Computed properties of PbGeO3 (Cmcm)

The starting structure is that of Au2O3 (Fdd2), with Au replaced by equal parts of Pb and Ge in one ordered arrangement.

Method
The DFT code relaxed the cell in PBE+D3(BJ), with the DFT code's soft PAW datasets, plane waves to 420 eV, Gaussian smearing of 0.02 eV. That geometry also served for the hybrid HSE06. A copy was also relaxed with the machine-learned potential MACE-MPA-0+D3(BJ).

Computing times, on virtual CPUs of a shared Intel Xeon (Granite Rapids) server
Method | k-points | One run
PBE+D3(BJ) | 10×10×10 | 4.1 min on 1 CPU
r2SCAN+rVV10 | 10×10×10 | 1.8 min on 2 CPUs
HSE06 | 6×6×6 | 1.9 min on 8 CPUs
MACE-MPA-0+D3(BJ) | n/a | under 1 s on 1 CPU
One run is the wall time to compute the 10-atom cell from scratch, at fixed geometry with those k-points, plus any analysis of its bands, orbitals and charges, which differs between methods.

Spin-orbit coupling is left out of the properties listed below, though the crystal holds Pb.

Properties
Property | PBE+D3(BJ) | HSE06 | MACE-MPA-0+D3(BJ)
Band gap (eV) | 1.61 | 2.44 | n/a
Formation energy (eV/atom) | −1.382 | n/a | −1.542
Volume per atom (Å³) | 12.41 | n/a | 12.54
Bulk modulus (GPa) | 109 | n/a | 113
Harmonic-mean electron mass (m_e) | 0.584 | n/a | n/a

In PBE+D3(BJ) the gap is indirect; the valence edge is mainly O p; the conduction edge is mainly Pb p and O p.

Stability
At 0 K, PBE+D3(BJ) finds no imaginary vibration at the zone centre.

Structure
The crystal is orthorhombic (Cmcm). Its primitive cell in POSCAR format:
PbGeO3
1.0
1.4874 -5.5207 -0.1785
1.4874 5.5207 -0.1785
-2.0807 0 7.8049
O Ge Pb
6 2 2
Direct
0.0388 0.3146 0.0631
0.3146 0.0388 0.5631
0.1615 0.7657 0.85
0.8883 0.6125 0.1369
0.6125 0.8883 0.6369
0.7657 0.1615 0.35
0.4636 0.9636 0.1
0.9636 0.4636 0.6
0.4886 0.4386 0.85
0.4386 0.4886 0.35